Relaxed structures from a DFT study of interstitial Pd in SiO2 (P3221)

They can include metastable forms and reference structures, such as a clean host or a free molecule. Learned potentials proposed many of the starting structures, and made any amorphous part.

A periodic cell (O108PdSi54, charge -1, atomic moments summing to 0.7 μB), relaxed in r2SCAN:
163
Lattice="7.3794 -4.2605 -10.8317 0 8.521 -10.8317 7.3794 4.2605 10.8317" pbc="T T T"
O 8.744 5.411 -17.402
O 5.678 3.619 -16.888
Si 6.208 2.24 -16.246
O 7.673 2.475 -15.62
O 7.67 6.023 -15.089
Si 8.681 1.987 -14.452
Si 6.229 6.315 -14.427
Si 11.143 6.261 -14.445
O 8.159 0.611 -13.796
O 5.685 4.945 -13.762
O 10.632 4.868 -13.813
O 8.738 3.125 -13.306
O 11.211 7.361 -13.263
O 6.329 7.477 -13.312
Si 4.77 4.206 -12.661
Si 9.675 4.267 -12.656
Si 7.245 -0.02 -12.621
O 6.302 1.115 -11.974
O 3.719 5.226 -11.998
O 8.747 5.431 -12.039
O 8.187 -0.623 -11.465
O 5.725 3.616 -11.502
O 10.587 3.643 -11.481
O 3.046 7.651 -11.511
O 8.167 7.949 -11.508
O 13.101 7.917 -11.498
Si 8.666 6.559 -10.88
Si 6.241 2.247 -10.826
Si 3.655 6.316 -10.83
Si 13.603 6.533 -10.842
O 7.697 2.502 -10.185
O 5.133 6.543 -10.218
O 10.12 6.78 -10.213
O 5.229 1.771 -9.661
O 10.158 1.751 -9.684
O 7.656 6.03 -9.732
O 12.582 6.044 -9.691
O 7.716 -2.487 -9.633
O 2.704 5.868 -9.625
Si 6.211 6.21 -9.052
Si 11.122 6.281 -9.053
Si 6.245 -2.264 -9.019
Si 3.765 2 -9.024
Si 8.707 1.983 -9.029
Si 1.274 6.262 -8.994
O 8.156 0.609 -8.4
O 10.603 4.894 -8.421
O 8.16 9.14 -8.387
O 13.092 9.138 -8.368
O 5.771 4.83 -8.338
O 3.338 9.222 -8.313
O 6.279 -1.138 -7.86
O 3.84 3.118 -7.858
O 8.79 3.09 -7.853
O 1.428 7.43 -7.9
O 6.258 7.374 -7.935
O 11.196 7.393 -7.881
Si 7.19 8.514 -7.263
Si 7.225 0.004 -7.226
Si 4.787 4.244 -7.195
Si 9.697 4.271 -7.237
Si 12.137 8.522 -7.218
Si 2.353 8.576 -7.224
O 6.293 1.16 -6.599
O 11.231 1.223 -6.586
O 3.854 5.412 -6.591
O 8.726 5.397 -6.613
O 13.625 5.372 -6.563
O 6.233 9.613 -6.584
O 11.209 9.659 -6.555
O 3.239 -0.615 -6.069
O 8.144 -0.606 -6.05
O 10.666 3.725 -6.065
O 8.12 7.879 -6.092
O 0.769 3.621 -6.038
O 5.687 3.628 -6.003
O 3.229 7.907 -6.037
Si 3.758 -1.987 -5.408
Si 8.68 -1.985 -5.414
Si 1.316 2.24 -5.401
Si 6.231 2.235 -5.391
Si 11.203 2.337 -5.437
Si 3.765 6.525 -5.418
Si 8.661 6.511 -5.443
O 10.134 -1.753 -4.764
O 5.211 -1.741 -4.763
O 2.773 2.466 -4.751
O 7.698 2.454 -4.762
O 12.671 2.565 -4.801
O 10.129 6.729 -4.802
O 5.22 6.765 -4.774
O 5.217 1.697 -4.258
O 10.223 1.846 -4.264
O 2.757 6.001 -4.266
O 7.677 6.01 -4.265
O 12.597 5.979 -4.255
O 5.224 10.299 -4.256
O 10.123 10.319 -4.24
Si 8.636 10.544 -3.656
Si 3.781 1.967 -3.578
Si 8.749 1.961 -3.629
Si 13.614 2.003 -3.616
Si 6.219 6.245 -3.613
Si 11.128 6.205 -3.641
O 8.381 0.481 -3.097
O 13.04 0.626 -3.005
O 10.613 4.837 -2.977
O 5.697 4.866 -2.985
O 8.143 9.162 -2.986
O 3.239 0.579 -2.937
O 8.795 3.064 -2.45
O 11.24 7.322 -2.487
O 6.295 7.374 -2.457
O 8.624 11.71 -2.534
O 3.855 3.105 -2.442
O 13.688 3.095 -2.427
Si 7.336 0.105 -1.9
Si 2.244 -0.028 -1.815
Si 12.137 0.005 -1.816
Si 4.802 4.242 -1.78
Si 9.687 4.22 -1.796
Si 7.229 8.519 -1.818
O 6.659 1.499 -1.523
O 11.208 1.142 -1.154
O 3.835 5.416 -1.203
O 8.761 5.384 -1.167
O 6.302 9.662 -1.16
O 1.413 1.14 -1.094
O 8.177 7.891 -0.669
O 10.636 3.639 -0.621
O 5.74 3.708 -0.606
Pd 4.825 0.491 -0.062
Si 6.2 2.239 0.031
Si 11.154 2.252 0.024
Si 3.767 6.519 -0.029
Si 8.68 6.507 -0.008
Si 1.367 2.285 0.055
O 7.765 2.475 0.555
O 12.634 2.479 0.63
O 5.224 6.8 0.607
O 10.137 6.752 0.643
O 2.793 2.6 0.703
O 7.671 11.028 0.658
O 10.187 1.752 1.215
O 7.67 6.037 1.16
O 5.477 2.399 1.627
Si 8.677 1.997 1.772
Si 3.886 2.093 1.828
Si 6.197 6.265 1.786
O 5.63 4.929 2.443
O 10.621 4.878 2.445
O 8.109 9.167 2.498
O 8.744 3.113 2.953
O 6.271 7.377 2.961
O 3.625 3.198 3.053
Si 9.675 4.25 3.597
Si 4.695 4.27 3.585
Si 7.195 8.497 3.64
O 8.751 5.399 4.251
O 5.659 3.635 4.733
Si 6.186 2.255 5.363
O 7.667 2.476 5.969
O 7.704 5.995 6.605

A periodic cell (O108PdSi54, charge +1, atomic moments summing to 1 μB), relaxed in r2SCAN:
163
Lattice="7.3794 -4.2605 -10.8317 0 8.521 -10.8317 7.3794 4.2605 10.8317" pbc="T T T"
O 8.748 5.426 -17.429
O 5.802 3.809 -16.991
Si 6.295 2.47 -16.287
O 7.726 2.618 -15.598
O 7.677 6.025 -15.092
Si 6.219 6.279 -14.455
Si 8.699 2.027 -14.436
Si 11.134 6.249 -14.443
O 8.092 0.637 -13.871
O 5.691 4.899 -13.801
O 10.61 4.862 -13.81
O 6.29 7.387 -13.283
O 11.192 7.358 -13.262
O 8.76 3.097 -13.233
Si 7.201 -0.01 -12.685
Si 4.765 4.333 -12.604
Si 9.691 4.266 -12.619
O 6.234 1.12 -12.057
O 8.761 5.422 -11.991
O 3.845 5.479 -11.966
O 8.139 -0.611 -11.527
O 5.704 3.637 -11.492
O 8.161 7.913 -11.456
O 10.624 3.668 -11.446
O 13.005 7.883 -11.373
O 3.215 7.959 -11.448
Si 6.218 2.239 -10.87
Si 11.151 2.274 -10.831
Si 8.693 6.53 -10.815
Si 13.586 6.491 -10.805
Si 3.761 6.588 -10.8
O 7.694 2.435 -10.25
O 10.153 6.749 -10.156
O 5.232 6.809 -10.188
O 7.677 -2.474 -9.701
O 10.157 1.748 -9.667
O 5.226 1.756 -9.693
O 7.687 6.023 -9.656
O 12.62 5.962 -9.622
O 2.773 6.059 -9.631
Si 6.209 -2.219 -9.087
Si 3.768 2.004 -9.05
Si 8.683 1.973 -9.055
Si 11.158 6.234 -8.998
Si 1.299 6.269 -9.018
Si 6.222 6.271 -9.03
O 13.002 9.176 -8.513
O 8.16 0.595 -8.404
O 5.687 4.885 -8.405
O 3.201 9.111 -8.441
O 8.155 9.148 -8.424
O 10.646 4.85 -8.347
O 6.275 -1.146 -7.88
O 3.834 3.109 -7.873
O 8.737 3.099 -7.886
O 1.315 7.393 -7.856
O 6.274 7.388 -7.867
O 11.247 7.349 -7.824
Si 7.215 8.541 -7.256
Si 12.135 8.585 -7.293
Si 7.213 -0.001 -7.236
Si 9.691 4.21 -7.218
Si 4.759 4.265 -7.236
Si 2.285 8.53 -7.24
O 11.113 1.03 -6.64
O 6.282 1.155 -6.607
O 3.818 5.405 -6.592
O 6.287 9.683 -6.599
O 11.192 9.7 -6.62
O 8.8 5.362 -6.534
O 13.676 5.479 -6.514
O 3.23 -0.587 -6.069
O 8.14 -0.607 -6.057
O 10.64 3.528 -6.068
O 5.701 3.657 -6.071
O 3.227 7.907 -6.084
O 8.146 7.902 -6.103
O 0.714 3.639 -6.009
Si 11.072 2.091 -5.455
Si 3.754 -1.975 -5.436
Si 8.679 -1.988 -5.423
Si 1.322 2.252 -5.439
Si 6.22 2.269 -5.439
Si 3.76 6.531 -5.434
Si 8.657 6.536 -5.435
O 5.215 -1.751 -4.792
O 10.137 -1.754 -4.774
O 12.596 2.19 -4.803
O 2.771 2.513 -4.796
O 7.687 2.497 -4.804
O 5.218 6.774 -4.792
O 10.104 6.864 -4.793
Pd 12.699 4.272 -4.526
O 5.231 1.771 -4.263
O 2.763 6.025 -4.259
O 7.675 6.032 -4.26
O 12.587 6.354 -4.254
O 5.217 10.283 -4.252
O 10.136 10.286 -4.275
O 10.118 1.689 -4.24
Si 13.674 1.813 -3.593
Si 3.771 2.008 -3.623
Si 8.66 2.01 -3.615
Si 6.212 6.269 -3.621
Si 11.069 6.456 -3.589
Si 8.68 10.527 -3.623
O 3.247 0.623 -2.984
O 5.691 4.881 -2.989
O 10.639 5.018 -2.977
O 8.145 9.148 -2.982
O 13.175 0.476 -2.891
O 8.152 0.649 -2.938
O 3.82 3.128 -2.457
O 13.666 3.067 -2.537
O 8.783 3.194 -2.525
O 6.283 7.381 -2.452
O 8.756 11.641 -2.455
O 11.12 7.513 -2.401
Si 2.303 0.015 -1.821
Si 7.22 0.003 -1.79
Si 12.132 -0.046 -1.756
Si 4.757 4.275 -1.818
Si 9.684 4.333 -1.833
Si 7.208 8.537 -1.815
O 1.349 1.167 -1.212
O 6.276 1.152 -1.176
O 11.236 1.181 -1.22
O 3.833 5.432 -1.179
O 8.732 5.443 -1.16
O 6.26 9.679 -1.181
O 10.633 3.68 -0.708
O 5.688 3.658 -0.65
O 8.143 7.941 -0.637
Si 11.15 2.301 -0.051
Si 1.3 2.275 -0.037
Si 6.217 2.273 -0.017
Si 8.676 6.565 0.01
O 2.761 2.51 0.598
O 7.68 2.521 0.612
O 12.614 2.575 0.57
O 5.231 6.778 0.642
O 10.152 6.791 0.62
O 7.682 10.988 0.63
O 5.22 1.74 1.136
O 10.145 1.792 1.11
O 7.694 6.098 1.208
Si 3.753 1.965 1.756
Si 8.686 2.012 1.77
Si 6.218 6.302 1.826
O 10.62 4.873 2.401
O 5.703 4.91 2.459
O 8.157 9.156 2.487
O 3.846 3.062 2.932
O 8.755 3.119 2.946
O 6.238 7.433 3
Si 4.763 4.211 3.568
Si 9.689 4.271 3.575
Si 7.209 8.554 3.636
O 8.758 5.439 4.193
O 5.684 3.648 4.769
Si 6.216 2.264 5.412
O 7.675 2.512 6.048
O 7.732 5.926 6.56

A periodic cell (O108PdSi54, charge +2, atomic moments summing to 1.9 μB), relaxed in r2SCAN:
163
Lattice="7.3794 -4.2605 -10.8317 0 8.521 -10.8317 7.3794 4.2605 10.8317" pbc="T T T"
O 8.726 5.392 -17.401
O 5.868 3.673 -16.961
Si 6.259 2.249 -16.278
O 7.663 2.498 -15.563
O 7.694 6.021 -15.066
Si 8.686 2.001 -14.414
Si 6.263 6.261 -14.383
Si 11.118 6.268 -14.421
O 8.147 0.605 -13.831
O 5.663 4.871 -13.833
O 10.596 4.876 -13.803
O 8.741 3.113 -13.242
O 6.327 7.336 -13.191
O 11.177 7.376 -13.246
Si 7.219 -0.005 -12.661
Si 4.715 4.249 -12.675
Si 9.688 4.26 -12.617
O 3.732 5.376 -12.074
O 6.264 1.131 -12.024
O 8.782 5.428 -11.96
O 8.203 -0.591 -11.525
O 5.639 3.623 -11.512
O 10.638 3.649 -11.46
O 3.21 7.882 -11.512
O 13.063 7.932 -11.458
O 8.17 7.95 -11.42
Si 6.207 2.254 -10.864
Si 3.723 6.486 -10.896
Si 11.139 2.252 -10.825
Si 8.689 6.552 -10.812
Si 13.61 6.561 -10.819
O 5.231 6.646 -10.343
O 7.676 2.496 -10.24
O 10.128 6.845 -10.126
O 7.739 -2.433 -9.741
O 5.227 1.769 -9.674
O 10.145 1.761 -9.654
O 2.774 6.018 -9.678
O 7.696 6.049 -9.634
O 12.605 6.099 -9.612
Si 6.288 -2.185 -9.124
Si 3.761 2.016 -9.055
Si 8.666 1.986 -9.067
Si 6.178 6.216 -9.121
Si 1.315 6.245 -9.026
Si 11.14 6.317 -9.003
O 13.215 9.145 -8.539
O 8.141 0.615 -8.406
O 5.692 4.878 -8.387
O 3.182 9.132 -8.405
O 10.582 5.014 -8.267
O 8.252 9.141 -8.159
O 6.131 7.445 -8.045
O 6.296 -1.157 -7.879
O 3.809 3.122 -7.877
O 8.739 3.122 -7.919
O 1.363 7.341 -7.836
O 11.248 7.537 -7.839
Si 6.996 8.502 -7.259
Si 12.416 8.59 -7.303
Si 7.222 0.004 -7.228
Si 9.652 4.22 -7.207
Si 4.748 4.258 -7.224
Si 2.284 8.513 -7.217
O 6.268 1.136 -6.592
O 11.185 1.142 -6.594
O 3.831 5.417 -6.582
O 13.685 5.405 -6.612
O 6.142 9.65 -6.582
O 11.468 9.77 -6.613
O 8.623 5.276 -6.524
Pd 9.754 8.544 -6.504
O 3.29 -0.554 -6.071
O 8.143 -0.622 -6.058
O 5.697 3.646 -6.068
O 10.6 3.628 -6.053
O 0.78 3.656 -6.051
O 7.877 7.71 -6.069
O 3.251 7.92 -6.063
Si 8.686 -1.997 -5.416
Si 3.851 -1.877 -5.394
Si 11.138 2.242 -5.412
Si 1.306 2.281 -5.398
Si 6.223 2.261 -5.43
Si 3.751 6.531 -5.415
Si 8.489 6.329 -5.346
O 10.149 -1.753 -4.782
O 2.769 2.513 -4.764
O 7.695 2.483 -4.807
O 12.603 2.487 -4.789
O 5.219 6.757 -4.764
O 9.976 6.808 -4.83
O 5.248 -1.666 -4.681
O 10.097 10.184 -4.451
O 12.48 6.093 -4.402
O 5.237 1.775 -4.246
O 10.145 1.753 -4.236
O 2.758 6.041 -4.243
O 5.221 10.306 -4.201
O 7.597 5.913 -4.116
Si 11.067 6.275 -3.673
Si 8.661 10.478 -3.671
Si 3.773 1.986 -3.611
Si 8.673 1.982 -3.62
Si 13.597 1.984 -3.616
Si 6.115 6.234 -3.525
O 3.273 0.558 -3.041
O 8.15 0.602 -2.968
O 13.063 0.601 -2.978
O 10.53 4.896 -3.05
O 8.133 9.108 -3.004
O 5.596 4.847 -2.925
O 8.707 3.112 -2.461
O 13.658 3.103 -2.451
O 11.145 7.397 -2.531
O 8.787 11.613 -2.547
O 3.802 3.036 -2.381
O 6.234 7.385 -2.405
Si 2.319 -0.011 -1.869
Si 7.236 0.011 -1.777
Si 12.125 0.008 -1.804
Si 9.633 4.27 -1.837
Si 7.197 8.53 -1.794
Si 4.702 4.208 -1.741
O 1.391 1.149 -1.243
O 6.282 1.152 -1.159
O 11.191 1.158 -1.162
O 8.722 5.433 -1.198
O 6.287 9.697 -1.15
O 3.773 5.371 -1.134
O 10.569 3.656 -0.663
O 5.671 3.627 -0.577
O 8.145 7.924 -0.64
Si 1.366 2.283 -0.086
Si 6.19 2.231 0.035
Si 11.13 2.289 -0.018
Si 8.675 6.534 -0.013
O 2.823 2.491 0.568
O 12.595 2.555 0.606
O 5.228 6.743 0.631
O 10.148 6.768 0.6
O 7.651 2.412 0.716
O 7.691 11.039 0.65
O 5.227 1.693 1.213
O 10.155 1.76 1.191
O 7.693 6.008 1.159
Si 3.745 1.981 1.795
Si 8.706 2.016 1.845
Si 6.229 6.24 1.797
O 5.699 4.857 2.438
O 10.605 4.888 2.408
O 8.165 9.112 2.42
O 3.807 3.108 2.952
O 8.789 3.105 3.024
O 6.292 7.358 2.964
Si 4.737 4.261 3.59
Si 9.698 4.313 3.603
Si 7.237 8.501 3.592
O 8.753 5.424 4.26
O 5.672 3.649 4.767
Si 6.158 2.272 5.42
O 7.677 2.404 5.958
O 7.684 6.009 6.585

A periodic cell (O48PdSi24, charge +2, atomic moments summing to 1.9 μB), relaxed in r2SCAN:
73
Lattice="-4.9196 -8.521 0 -9.8392 0 0 0 0 -10.8317" pbc="T T T"
Si -8.651 -6.329 -10.82
Si -13.26 -6.119 -10.812
Si -1.217 -2.085 -10.798
Si -6.067 -2.009 -10.815
O -7.078 -6.194 -10.323
O -9.591 -1.73 -10.235
O -4.62 -1.748 -10.156
O -11.881 -5.965 -10.077
O -4.647 -6.672 -9.823
O -7.122 -2.5 -9.701
O -2.184 -2.518 -9.599
O -9.483 -6.781 -9.531
Si -8.582 -2.256 -9.06
Si -6.095 -6.495 -9.017
Si -3.638 -2.218 -8.958
Si -10.942 -6.546 -8.877
O -9.126 -3.649 -8.454
O -11.536 -7.937 -8.351
O -6.523 -7.892 -8.379
O -4.174 -3.584 -8.296
O -6.075 -5.316 -7.962
O -8.532 -1.143 -7.893
O -3.545 -1.056 -7.843
O -10.908 -5.438 -7.718
Si -7.506 -8.458 -7.198
Si -9.997 -4.204 -7.207
Si -5.175 -4.201 -7.195
Si -7.614 -0.006 -7.216
O -13.48 -7.337 -6.662
O -8.377 -7.238 -6.608
O -6.175 -3.098 -6.592
O -10.938 -3.036 -6.622
O -4.328 -4.895 -6.009
O -9.026 -4.746 -6.03
O -6.74 -0.597 -5.998
O -1.679 -0.542 -6.008
Si -3.713 -6.275 -5.447
Si -8.563 -6.16 -5.422
Si -6.174 -1.986 -5.413
Si -1.155 -1.957 -5.426
O -4.653 -1.79 -4.903
O -12.106 -6.026 -4.79
O -9.547 -1.748 -4.753
O -7.152 -5.926 -4.648
O -4.701 -6.865 -4.284
O -9.6 -6.725 -4.326
O -2.173 -2.486 -4.28
O -7.084 -2.475 -4.166
Si -11.054 -6.512 -3.67
Si -3.672 -2.312 -3.748
Si -6.11 -6.524 -3.619
Si -8.566 -2.242 -3.571
O -4.19 -3.697 -3.099
O -11.51 -7.918 -3.015
O -9.084 -3.619 -2.909
O -6.682 -7.864 -2.812
O -10.986 -5.413 -2.482
O -3.706 -1.217 -2.54
O -8.526 -1.086 -2.415
O -5.847 -5.534 -2.307
Si -10.05 -4.289 -1.81
Si -4.97 -4.22 -1.805
Si -2.862 -0.109 -1.815
Si -7.47 -0.02 -1.833
O -8.673 -7.488 -1.131
O -13.263 -7.313 -1.131
O -11.014 -3.18 -1.138
O -5.953 -3.151 -1.138
Pd -5.647 -7.294 -0.9
O -3.938 -4.769 -0.673
O -1.837 -0.706 -0.658
O -6.556 -0.63 -0.666
O -9.133 -4.951 -0.639

A periodic cell (O48PdSi24, charge +2, atomic moments summing to 1.9 μB), relaxed in r2SCAN:
73
Lattice="-4.9196 -8.521 0 -9.8392 0 0 0 0 -10.8317" pbc="T T T"
Si -8.602 -6.29 -10.821
O -12.066 -5.795 -10.39
O -4.61 -1.737 -10.309
O -9.548 -1.804 -10.24
O -7.18 -6.09 -10.108
O -4.615 -6.617 -9.765
O -2.14 -2.598 -9.8
O -7.051 -2.346 -9.673
O -9.679 -6.739 -9.628
Si -11.165 -6.219 -9.168
Si -3.604 -2.342 -9.223
Si -8.536 -2.208 -9.063
Si -6.044 -6.478 -9.038
O -6.369 -7.911 -8.35
O -11.724 -7.588 -8.374
O -4.156 -3.609 -8.425
O -8.954 -3.554 -8.294
O -3.425 -1.101 -8.111
O -11.044 -5.089 -8.037
O -8.558 -1.022 -7.953
O -6 -5.376 -7.866
Pd -9.812 -8.179 -7.604
Si -12.671 -8.385 -7.251
Si -2.2 -0.321 -7.315
Si -9.778 -4.443 -7.248
Si -5.089 -4.21 -7.242
O -8.839 -5.672 -6.765
O -6.036 -3.041 -6.641
O -1.288 -1.381 -6.605
O -13.593 -7.353 -6.482
O -8.06 -8.002 -6.256
O -6.54 -0.499 -6.298
O -4.141 -4.788 -6.068
O -10.272 -3.71 -5.916
Si -8.351 -6.544 -5.502
Si -6.102 -1.908 -5.498
Si -3.652 -6.155 -5.365
Si -10.818 -2.318 -5.322
O -11.956 -6.042 -4.902
O -4.648 -1.615 -4.889
O -7.004 -6.008 -4.843
O -9.658 -1.598 -4.487
O -9.511 -6.807 -4.435
O -2.264 -2.559 -4.407
O -7.149 -2.283 -4.362
O -4.575 -6.572 -4.115
Si -10.941 -6.509 -3.73
Si -3.675 -2.202 -3.722
Si -6.082 -6.426 -3.562
Si -8.507 -2.155 -3.497
O -4.328 -3.541 -3.108
O -11.485 -7.856 -3.026
O -6.621 -7.814 -2.958
O -8.875 -3.614 -2.918
O -10.808 -5.362 -2.614
O -3.531 -1.113 -2.543
O -6.18 -5.278 -2.435
O -8.378 -1.095 -2.303
Si -9.923 -4.251 -1.863
Si -5.233 -4.09 -1.889
Si -7.553 -8.503 -1.831
Si -12.418 -8.367 -1.805
O -13.407 -7.189 -1.306
O -10.897 -3.087 -1.314
O -6.147 -2.907 -1.277
O -8.532 -7.415 -1.135
O -4.281 -4.678 -0.715
O -1.703 -0.618 -0.671
O -9.144 -4.906 -0.598
O -6.58 -0.373 -0.567
Si -3.71 -6.073 -0.157
Si -10.977 -2.018 -0.114
Si -6.119 -1.841 -0.065

A periodic cell (O108PdSi54), relaxed in r2SCAN:
163
Lattice="7.3794 -4.2605 -10.8317 0 8.521 -10.8317 7.3794 4.2605 10.8317" pbc="T T T"
O 8.745 5.404 -17.419
O 5.682 3.623 -16.888
Si 6.223 2.245 -16.252
O 7.693 2.486 -15.632
O 7.666 6.006 -15.086
Si 8.685 1.987 -14.457
Si 6.202 6.232 -14.448
Si 11.148 6.252 -14.447
O 8.159 0.604 -13.815
O 5.677 4.844 -13.819
O 10.621 4.868 -13.809
O 8.747 3.105 -13.292
O 6.26 7.338 -13.266
O 11.224 7.368 -13.276
Si 7.214 -0.002 -12.651
Si 9.676 4.256 -12.65
Si 4.747 4.239 -12.643
O 6.288 1.152 -12.013
O 3.818 5.395 -12.008
O 8.734 5.408 -12.029
O 8.134 -0.627 -11.477
O 5.687 3.646 -11.469
O 10.593 3.651 -11.466
O 3.229 7.891 -11.475
O 13.08 7.973 -11.462
O 8.129 7.886 -11.444
Si 8.67 -2.007 -10.84
Si 6.21 2.259 -10.838
Si 11.112 2.275 -10.806
Si 3.764 6.509 -10.836
Si 8.675 6.495 -10.834
Si 13.62 6.597 -10.817
O 7.665 2.499 -10.187
O 5.222 6.742 -10.19
O 10.143 6.721 -10.206
O 7.688 -2.526 -9.665
O 5.201 1.747 -9.684
O 2.766 6.009 -9.666
O 7.676 5.971 -9.68
O 10.127 1.8 -9.617
O 12.637 6.08 -9.65
Si 3.732 1.981 -9.063
Si 6.221 -2.303 -9.036
Si 8.656 2.029 -9.002
Si 6.226 6.233 -9.025
Si 11.155 6.239 -9.039
Si 1.306 6.262 -9.033
O 8.14 0.64 -8.364
O 10.704 4.804 -8.45
O 5.696 4.85 -8.383
O 3.227 9.13 -8.409
O 8.139 9.129 -8.44
O 13.064 9.103 -8.392
O 6.294 -1.186 -7.872
O 3.787 3.11 -7.904
O 8.707 3.172 -7.856
O 11.185 7.349 -7.864
O 1.363 7.365 -7.856
O 6.304 7.353 -7.863
Si 9.703 4.308 -7.274
Si 7.215 -0.037 -7.229
Si 4.742 4.225 -7.24
Si 2.297 8.52 -7.235
Si 7.239 8.516 -7.244
Si 12.123 8.492 -7.224
O 8.882 5.617 -6.804
O 6.236 1.065 -6.579
O 11.215 1.167 -6.638
O 3.833 5.38 -6.581
O 13.657 5.391 -6.592
O 11.195 9.648 -6.589
O 6.291 9.668 -6.616
O 3.221 -0.634 -6.071
O 8.155 -0.628 -6.056
O 5.658 3.548 -6.085
O 0.781 3.644 -6.079
O 10.576 3.656 -6.07
O 3.231 7.898 -6.074
O 8.197 7.945 -6.085
Si 11.136 2.269 -5.461
Si 3.744 -2.016 -5.424
Si 8.675 -2.011 -5.411
Si 6.169 2.174 -5.423
Si 1.296 2.259 -5.437
Si 3.758 6.518 -5.436
Si 8.72 6.544 -5.441
O 5.204 -1.777 -4.78
O 10.133 -1.766 -4.77
O 7.666 2.348 -4.765
O 2.754 2.492 -4.788
O 12.586 2.516 -4.803
O 5.221 6.796 -4.818
O 10.197 6.763 -4.801
Pd 7.891 4.486 -4.483
O 10.152 1.693 -4.308
O 2.773 6.016 -4.257
O 5.219 10.275 -4.275
O 10.123 10.269 -4.255
O 5.2 1.723 -4.225
O 12.629 5.997 -4.232
O 7.714 6.506 -4.059
Si 8.729 1.874 -3.592
Si 3.736 2 -3.604
Si 13.587 2.008 -3.637
Si 11.154 6.232 -3.616
Si 6.152 6.411 -3.562
Si 8.658 10.518 -3.625
O 8.18 0.496 -2.981
O 3.22 0.622 -2.959
O 13.063 0.624 -2.999
O 10.632 4.836 -2.984
O 8.102 9.157 -2.973
O 5.627 5.02 -2.919
O 3.821 3.145 -2.471
O 13.654 3.119 -2.466
O 8.732 11.635 -2.458
O 8.832 2.95 -2.382
O 11.201 7.336 -2.433
O 6.087 7.517 -2.387
Si 2.287 -0.012 -1.804
Si 7.208 -0.045 -1.799
Si 12.14 0.017 -1.819
Si 9.694 4.214 -1.822
Si 4.723 4.296 -1.792
Si 7.165 8.565 -1.797
O 1.349 1.135 -1.171
O 6.3 1.148 -1.205
O 11.19 1.164 -1.197
O 8.724 5.348 -1.205
O 3.752 5.384 -1.109
O 6.295 9.746 -1.144
O 5.689 3.646 -0.672
O 8.111 7.862 -0.69
O 10.642 3.666 -0.629
Si 8.657 6.485 -0.053
Si 6.22 2.263 -0.033
Si 11.144 2.264 -0.01
O 2.756 2.497 0.617
O 7.679 2.508 0.607
O 12.611 2.469 0.626
O 10.116 6.732 0.591
O 5.208 6.761 0.631
O 7.711 11.074 0.634
O 5.216 1.755 1.129
O 10.139 1.762 1.15
O 7.668 5.992 1.126
Si 3.758 1.99 1.78
Si 8.671 1.995 1.777
Si 6.218 6.243 1.781
O 5.697 4.853 2.409
O 10.6 4.861 2.423
O 8.139 9.137 2.417
O 3.821 3.105 2.949
O 8.729 3.103 2.954
O 6.296 7.353 2.953
Si 9.668 4.246 3.594
Si 4.758 4.256 3.58
Si 7.216 8.513 3.59
O 8.742 5.4 4.233
O 5.679 3.644 4.758
Si 6.218 2.259 5.387
O 7.674 2.512 6.031
O 7.667 6.025 6.557
